Relaxed structures: LaOH

Superlattices of LaOH and YOH were built with (001) interfaces. Each has n planes of La and then n of Y, and n was varied. Each stands free: its atoms and lattice relaxed, so the two kinds of layer share one in-plane lattice. The two pure crystals are given unstrained, in the same structure.

LaOH (F-43m), relaxed in SG4 (VASP):
{"group": "F-43m", "cell": {"a": 5.612}, "sites": [["H", "4d", 0.25, 0.25, 0.75], ["La", "4a", 0, 0, 0], ["O", "4c", 0.25, 0.25, 0.25]]}

LaOH (F-43m), relaxed in LDA (our DFT code):
{"group": "F-43m", "cell": {"a": 5.578}, "sites": [["H", "4d", 0.25, 0.25, 0.75], ["La", "4a", 0, 0, 0], ["O", "4c", 0.25, 0.25, 0.25]]}

LaOH (F-43m), relaxed in r2SCAN+D3(BJ) (our DFT code):
{"group": "F-43m", "cell": {"a": 5.655}, "sites": [["H", "4d", 0.25, 0.25, 0.75], ["La", "4a", 0, 0, 0], ["O", "4c", 0.25, 0.25, 0.25]]}

LaOH (F-43m), relaxed in HSE12 (VASP):
{"group": "F-43m", "cell": {"a": 5.645}, "sites": [["H", "4d", 0.25, 0.25, 0.75], ["La", "4a", 0, 0, 0], ["O", "4c", 0.25, 0.25, 0.25]]}

LaYO2H2 (P-4m2), 1 + 1 superlattice, relaxed in PBEsol (VASP):
{"group": "P-4m2", "cell": {"a": 3.826, "c": 5.462}, "sites": [["H", "2g", 0, 0.5, 0.2396], ["La", "1c", 0.5, 0.5, 0.5], ["O", "2g", 0, 0.5, 0.7667], ["Y", "1a", 0, 0, 0]]}

LaYO2H2 (P-4m2), 1 + 1 superlattice, relaxed in SG4 (VASP):
{"group": "P-4m2", "cell": {"a": 3.824, "c": 5.46}, "sites": [["H", "2g", 0, 0.5, 0.2396], ["La", "1c", 0.5, 0.5, 0.5], ["O", "2g", 0, 0.5, 0.7665], ["Y", "1a", 0, 0, 0]]}

LaYO2H2 (P-4m2), 1 + 1 superlattice, relaxed in LDA (our DFT code):
{"group": "P-4m2", "cell": {"a": 3.796, "c": 5.426}, "sites": [["H", "2g", 0, 0.5, 0.239], ["La", "1c", 0.5, 0.5, 0.5], ["O", "2g", 0, 0.5, 0.7673], ["Y", "1a", 0, 0, 0]]}

LaYO2H2 (P-4m2), 1 + 1 superlattice, relaxed in r2SCAN+D3(BJ) (our DFT code):
{"group": "P-4m2", "cell": {"a": 3.848, "c": 5.493}, "sites": [["H", "2g", 0, 0.5, 0.2411], ["La", "1c", 0.5, 0.5, 0.5], ["O", "2g", 0, 0.5, 0.7681], ["Y", "1a", 0, 0, 0]]}

LaYO2H2 (P-4m2), 1 + 1 superlattice, relaxed in HSE06 (our DFT code):
{"group": "P-4m2", "cell": {"a": 3.853, "c": 5.492}, "sites": [["H", "2g", 0, 0.5, 0.2412], ["La", "1c", 0.5, 0.5, 0.5], ["O", "2g", 0, 0.5, 0.7674], ["Y", "1a", 0, 0, 0]]}

LaYO2H2 (P-4m2), 1 + 1 superlattice, relaxed in HSE12 (VASP):
{"group": "P-4m2", "cell": {"a": 3.845, "c": 5.48}, "sites": [["H", "2g", 0, 0.5, 0.2413], ["La", "1c", 0.5, 0.5, 0.5], ["O", "2g", 0, 0.5, 0.7674], ["Y", "1a", 0, 0, 0]]}

LaYO2H2 (P-4m2), 2 + 2 superlattice, relaxed in r2SCAN (our DFT code):
{"group": "P-4m2", "cell": {"a": 3.858, "c": 11.032}, "sites": [["H", "1b", 0.5, 0.5, 0], ["H", "1c", 0.5, 0.5, 0.5], ["H", "2e", 0, 0, 0.2366], ["La", "2g", 0, 0.5, 0.6331], ["O", "1a", 0, 0, 0], ["O", "1d", 0, 0, 0.5], ["O", "2f", 0.5, 0.5, 0.2338], ["Y", "2g", 0, 0.5, 0.1167]]}

LaYO2H2 (P-4m2), 2 + 2 superlattice, relaxed in PBEsol (VASP):
{"group": "P-4m2", "cell": {"a": 3.823, "c": 10.937}, "sites": [["H", "1b", 0.5, 0.5, 0], ["H", "1c", 0.5, 0.5, 0.5], ["H", "2e", 0, 0, 0.2363], ["La", "2g", 0, 0.5, 0.6331], ["O", "1a", 0, 0, 0], ["O", "1d", 0, 0, 0.5], ["O", "2f", 0.5, 0.5, 0.234], ["Y", "2g", 0, 0.5, 0.1167]]}

LaYO2H2 (P-4m2), 2 + 2 superlattice, relaxed in SG4 (VASP):
{"group": "P-4m2", "cell": {"a": 3.821, "c": 10.932}, "sites": [["H", "1b", 0.5, 0.5, 0], ["H", "1c", 0.5, 0.5, 0.5], ["H", "2e", 0, 0, 0.2364], ["La", "2g", 0, 0.5, 0.6331], ["O", "1a", 0, 0, 0], ["O", "1d", 0, 0, 0.5], ["O", "2f", 0.5, 0.5, 0.2342], ["Y", "2g", 0, 0.5, 0.1168]]}

LaYO2H2 (P-4m2), 2 + 2 superlattice, relaxed in LDA (our DFT code):
{"group": "P-4m2", "cell": {"a": 3.793, "c": 10.865}, "sites": [["H", "1b", 0.5, 0.5, 0], ["H", "1c", 0.5, 0.5, 0.5], ["H", "2e", 0, 0, 0.2357], ["La", "2g", 0, 0.5, 0.6334], ["O", "1a", 0, 0, 0], ["O", "1d", 0, 0, 0.5], ["O", "2f", 0.5, 0.5, 0.2334], ["Y", "2g", 0, 0.5, 0.1164]]}

LaYO2H2 (P-4m2), 2 + 2 superlattice, relaxed in r2SCAN+D3(BJ) (our DFT code):
{"group": "P-4m2", "cell": {"a": 3.845, "c": 10.999}, "sites": [["H", "1b", 0.5, 0.5, 0], ["H", "1c", 0.5, 0.5, 0.5], ["H", "2e", 0, 0, 0.2365], ["La", "2g", 0, 0.5, 0.6332], ["O", "1a", 0, 0, 0], ["O", "1d", 0, 0, 0.5], ["O", "2f", 0.5, 0.5, 0.2336], ["Y", "2g", 0, 0.5, 0.1167]]}

LaYO2H2 (P-4m2), 2 + 2 superlattice, relaxed in HSE06 (our DFT code):
{"group": "P-4m2", "cell": {"a": 3.85, "c": 10.995}, "sites": [["H", "1b", 0.5, 0.5, 0], ["H", "1c", 0.5, 0.5, 0.5], ["H", "2e", 0, 0, 0.2369], ["La", "2g", 0, 0.5, 0.6329], ["O", "1a", 0, 0, 0], ["O", "1d", 0, 0, 0.5], ["O", "2f", 0.5, 0.5, 0.2342], ["Y", "2g", 0, 0.5, 0.1169]]}

LaYO2H2 (P-4m2), 2 + 2 superlattice, relaxed in HSE12 (VASP):
{"group": "P-4m2", "cell": {"a": 3.843, "c": 10.972}, "sites": [["H", "1b", 0.5, 0.5, 0], ["H", "1c", 0.5, 0.5, 0.5], ["H", "2e", 0, 0, 0.2369], ["La", "2g", 0, 0.5, 0.6329], ["O", "1a", 0, 0, 0], ["O", "1d", 0, 0, 0.5], ["O", "2f", 0.5, 0.5, 0.2342], ["Y", "2g", 0, 0.5, 0.1169]]}

YOH (F-43m), relaxed in r2SCAN (our DFT code):
{"group": "F-43m", "cell": {"a": 5.277}, "sites": [["H", "4d", 0.25, 0.25, 0.75], ["O", "4c", 0.25, 0.25, 0.25], ["Y", "4a", 0, 0, 0]]}

YOH (F-43m), relaxed in SG4 (VASP):
{"group": "F-43m", "cell": {"a": 5.235}, "sites": [["H", "4d", 0.25, 0.25, 0.75], ["O", "4c", 0.25, 0.25, 0.25], ["Y", "4a", 0, 0, 0]]}

YOH (F-43m), relaxed in LDA (our DFT code):
{"group": "F-43m", "cell": {"a": 5.195}, "sites": [["H", "4d", 0.25, 0.25, 0.75], ["O", "4c", 0.25, 0.25, 0.25], ["Y", "4a", 0, 0, 0]]}

YOH (F-43m), relaxed in r2SCAN+D3(BJ) (our DFT code):
{"group": "F-43m", "cell": {"a": 5.26}, "sites": [["H", "4d", 0.25, 0.25, 0.75], ["O", "4c", 0.25, 0.25, 0.25], ["Y", "4a", 0, 0, 0]]}

YOH (F-43m), relaxed in HSE06 (our DFT code):
{"group": "F-43m", "cell": {"a": 5.265}, "sites": [["H", "4d", 0.25, 0.25, 0.75], ["O", "4c", 0.25, 0.25, 0.25], ["Y", "4a", 0, 0, 0]]}

YOH (F-43m), relaxed in HSE12 (VASP):
{"group": "F-43m", "cell": {"a": 5.253}, "sites": [["H", "4d", 0.25, 0.25, 0.75], ["O", "4c", 0.25, 0.25, 0.25], ["Y", "4a", 0, 0, 0]]}
